Relaxed structures: PdTeSe

Films of PdTeSe with (010) faces were cut to different thicknesses. Each has the bulk's composition, and bare surfaces. Indices refer to the conventional cell of the ordered crystal (P21/c). The in-plane lattice was held at the bulk's, and all atoms relaxed.

PdTeSe (P21/c), relaxed in PBE (GPAW):
{"group": "P2_1/c", "cell": {"a": 6.708, "b": 6.362, "c": 6.493, "beta": 90.81}, "sites": [["Pd", "2a", 0, 0, 0], ["Pd", "2d", 0.5, 0, 0.5], ["Se", "4e", 0.1005, 0.6143, 0.111], ["Te", "4e", 0.3735, 0.1209, 0.125]]}

The (010) surface of PdTeSe (P21/c), 6.4 Å film, relaxed in PBE (GPAW):
12
Lattice="6.4992 0.225 0 -0.151 6.6813 0 0 0 17.9253" pbc="T T F"
Te 4.012 4.381 6.433
Se 5.651 1.001 6.697
Pd 3.126 6.76 7.309
Pd 6.377 3.541 7.362
Se 0.629 5.896 7.704
Te 2.424 2.593 7.905
Te 5.674 2.705 10.02
Se 3.879 6.008 10.221
Pd 3.128 3.428 10.564
Pd -0.124 6.647 10.616
Se 2.401 0.889 11.229
Te 0.762 4.269 11.492

The (010) surface of PdTeSe (P21/c), 9.6 Å film, relaxed in PBE (GPAW):
18
Lattice="6.4992 0.225 0 -0.151 6.6813 0 0 0 21.1253" pbc="T T F"
Te 3.998 4.581 6.455
Se 5.679 1.158 6.717
Pd 6.366 3.739 7.378
Pd 3.318 0.266 7.457
Te 2.413 2.796 7.943
Se 0.577 6.101 7.881
Te 5.639 2.705 9.806
Se 3.858 6.126 9.918
Pd 0 0 10.563
Pd 3.174 3.453 10.563
Se 2.49 0.78 11.208
Te 0.71 4.202 11.319
Se 5.771 0.805 13.244
Te 3.935 4.11 13.182
Pd -0.018 3.167 13.747
Pd 3.03 6.641 13.669
Se 0.669 5.748 14.408
Te 2.35 2.326 14.67

The (010) surface of PdTeSe (P21/c), 12.8 Å film, relaxed in PBE (GPAW):
24
Lattice="6.4992 0.225 0 -0.151 6.6813 0 0 0 24.3253" pbc="T T F"
Te 4.025 4.515 6.475
Se 5.652 1.058 6.706
Pd 6.381 3.682 7.402
Pd 3.298 0.169 7.468
Se 0.594 6.004 7.835
Te 2.412 2.694 7.926
Te 5.65 2.577 9.779
Se 3.843 6.047 9.921
Pd 3.18 3.352 10.507
Pd 6.346 6.796 10.594
Se 2.497 0.693 11.276
Te 0.71 4.075 11.349
Se 5.747 0.805 13.05
Te 3.96 4.188 12.976
Pd 3.096 6.683 13.731
Pd -0.07 3.239 13.818
Se 0.593 5.935 14.404
Te 2.4 2.465 14.546
Te 5.662 2.806 16.4
Se 3.844 6.117 16.49
Pd 0.049 0.056 16.857
Pd 3.131 3.57 16.923
Se 2.403 0.946 17.62
Te 0.775 4.403 17.85
